Trigonal CH6F6N3As from first principles

This crystal was built from CH6F6N3P (R-3m) by replacing P by As.

Structure relaxed by HSE06+D3 in the program VASP. Also run on that structure: the hybrid HISS (our DFT code). Relaxed separately: r2SCAN+D3(BJ) (our DFT code) and r2SCAN+D4 (our DFT code).

Computing times, on virtual CPUs of a shared AMD EPYC server
Method | k-points | One run
HSE06+D3 (VASP) | 2×2×2 | not given
r2SCAN+D3(BJ) (our DFT code) | 5×5×5 | 86 s on 1 CPU
r2SCAN+D4 (our DFT code) | 5×5×5 | 44 s on 1 CPU
HISS (our DFT code) | 3×3×3 | 68 s on 2 CPUs
One run is the wall time to compute the 34-atom cell from scratch, at fixed geometry with those k-points, plus any analysis of its bands, orbitals and charges, which differs between methods. Semilocal runs correct the energies, forces and stresses of HSE06+D3 (VASP) for a coarse k-mesh, and a single run's time leaves them out.

The formation energy's elemental references include diamond-cubic C. HSE06+D3 (VASP): In tests on layered crystals, this functional mostly had a layer's own lattice within 1%, but put the layers 2 to 3% too far apart. HISS is a doubly range-separated hybrid on PBE, with exact exchange only at middle range. The HSE06+D3 k-mesh is coarse, which can put its gap about 0.05 eV off.

Method | Band gap (eV) | Formation energy (eV/atom) | Volume per atom (Å³) | Harmonic-mean electron mass (m_e)
HSE06+D3 | 5.26 | n/a | 9.71 | n/a
r2SCAN+D3(BJ) | 4.08 | −1.290 | 9.41 | 0.990
r2SCAN+D4 | 4.10 | −1.290 | 9.45 | 0.990
HISS | 6.25 | n/a | n/a | n/a

In HSE06+D3 the valence edge is mainly N p; the conduction edge is mainly F p and As s. rVV10 in our DFT code disagrees on the band gap, giving 2.38 eV.

At 0 K, rVV10 in our DFT code finds no imaginary vibration at the zone centre.

Trigonal, R-3m (No. 166, hexagonal axes), with a = 8.395 Å, c = 16.226 Å
H 36i (0.2532, 0.0239, 0.2473)
C 6c (0, 0, 0.2466)
N 18h (0.1823, 0.0911, 0.2465)
F 18h (0.0979, 0.1958, 0.0619), 18h (0.0977, 0.1955, 0.4380)
As 3a (0, 0, 0), 3b (0, 0, 1/2)

As has 6 F at 1.74 Å; C has 3 N at 1.33 Å.